Orthorhombic Ag3Cu3NAs from first principles

The starting structure is that of Cu3N (Pm-3m), with half of the N replaced by As and half of the Cu replaced by Ag in one ordered arrangement.

Method
Structure relaxed by PBE in the program VASP. Relaxed separately: the machine-learned potential PET-OMAD-S.

Computing times, on virtual CPUs of a shared server
Method | k-points | One run
PBE (VASP) | 7×8×4 | 4.1 min on 2 CPUs
PET-OMAD-S | n/a | under 1 s on 1 CPU
One run is the wall time to compute the 8-atom cell from scratch, at fixed geometry with those k-points, plus any analysis of its bands, orbitals and charges, which differs between methods.

A machine-learned potential finds that this structure, once disturbed, distorts and gains at least 293 meV per atom.

Structure
The crystal is orthorhombic (Pmmm). Its primitive cell in extended XYZ format, in Å:
8
Lattice="4.8025 0 0 0 4.6554 0 0 0 8.2246" pbc="T T T"
N 0 0 0
Cu 0 2.328 0
Cu 0 0 1.811
Cu 0 0 6.413
As 0 0 4.112
Ag 2.401 0 0
Ag 0 2.328 4.112
Ag 2.401 0 4.112

Stability
At 0 K, PET-OMAD-S finds it unstable, with imaginary vibration at the zone centre (down to 251i cm⁻¹). In PBE it is unstable against its elements.

Properties
Band gap (eV): PBE gives 0.05
Formation energy (eV/atom): PBE gives 0.566, PET-OMAD-S gives 0.676
Volume per atom (Å³): PBE gives 22.99, PET-OMAD-S gives 21.69